Computed properties of PdCdSb3 (I4mm)

PdCdSb3 was derived from PtZnSb3 (I4mm; itself made from Nb3Au2 by substitution) by replacing Zn by Cd, then replacing Pt by Pd.

Method
We optimised the atoms and lattice with plane-wave rVV10 in VASP, keeping the symmetry.

Computing times, on virtual CPUs of a shared Intel Xeon (Granite Rapids) server
Method | k-points | One run
rVV10 (VASP) | 9×9×9 | not given
r2SCAN (our DFT code) | 9×9×9 | 94 s on 1 CPU
One run is the wall time to compute the 5-atom cell from scratch, at fixed geometry with those k-points, plus any analysis of its bands, orbitals and charges, which differs between methods.

A machine-learned potential finds that this structure, once disturbed, distorts and gains at least 65 meV per atom. The density of states is a broadened average over interpolated bands, and can be 20% or more from the value at the Fermi level itself. In a related crystal, the density of states at E_F still moved on a denser k-mesh. The geometry comes from the rVV10 functional, which tends to make lattice constants too large, by up to about 3%.

Structure
The crystal is tetragonal (I4mm). Its primitive cell in POSCAR format:
PdCdSb3
1.0
0 -3.8378 0
-3.8378 0 0
1.9189 -1.9189 -8.6958
Cd Sb Pd
1 3 1
Direct
0.2145 0.7855 0.571
0.9705 0.0295 0.059
0.3816 0.6184 0.2368
0.6334 0.3666 0.7332
0.8 0.2 0.4

Properties
Formation energy (eV/atom): rVV10 gives 0.052
Volume per atom (Å³): rVV10 gives 25.62
Density of states at E_F (states/eV per atom): rVV10 gives 0.49

It has no band gap in rVV10.

Stability
In rVV10 it is unstable against its elements.